Crystal record: Sr3Mg3N4 (P2/m)

This crystal was built from Ca3Mg3N4 (P2/m; itself made from Ca3N2 by substitution) by replacing Ca by Sr.

Method
Structure relaxed by PBE in a DFT program. Relaxed separately: the machine-learned potential PET-OMat-S and r2SCAN.

Computing times, on virtual CPUs of a shared Intel Xeon (Granite Rapids) server
Method | k-points | One run
PBE | 6×8×4 | 35 s on 1 CPU
r2SCAN | 6×8×4 | 2.6 min on 1 CPU
PET-OMat-S | n/a | under 1 s on 1 CPU
One run is the wall time to compute the 10-atom cell from scratch, at fixed geometry with those k-points, plus any analysis of its bands, orbitals and charges, which differs between methods.

The density of states is a broadened average over interpolated bands, and can be 20% or more from the value at the Fermi level itself. The orbitals' densities at the program's own Fermi level add up to more than the PBE density of states. Two such values in three are over 10% too low, and some by half.

Structure
data_Sr3Mg3N4
_symmetry_space_group_name_H-M 'P2/m'
_symmetry_Int_Tables_number 10
_cell_length_a 5.841
_cell_length_b 3.915
_cell_length_c 8.252
_cell_angle_alpha 90
_cell_angle_beta 98.63
_cell_angle_gamma 90
loop_
_atom_site_label
_atom_site_fract_x
_atom_site_fract_y
_atom_site_fract_z
N1 0.2898 0 0.1565
N2 0.2653 0.5 0.6686
Mg1 0 0 0
Mg2 0.625 0 0.2971
Sr1 0.1773 0.5 0.3422
Sr2 0.5 0.5 0

Stability
At 0 K, PBE finds no imaginary vibration at the zone centre.

Properties
Property | Method and value
Formation energy (eV/atom) | PBE gives −0.528, PET-OMat-S gives −0.588, r2SCAN gives −0.685
Volume per atom (Å³) | PBE gives 18.66, PET-OMat-S gives 18.66, r2SCAN gives 18.34
Bulk modulus (GPa) | PBE gives 67, PET-OMat-S gives 66
Density of states at E_F (states/eV per atom) | PBE gives 0.04
Shear modulus (GPa) | PBE gives 32, PET-OMat-S gives 35
Debye temperature from elasticity (K) | PBE gives 381, PET-OMat-S gives 394
Highest phonon at Γ (cm⁻¹) | PBE gives 690, PET-OMat-S gives 692

It has no band gap in PBE, and the states at the Fermi level are mainly N p.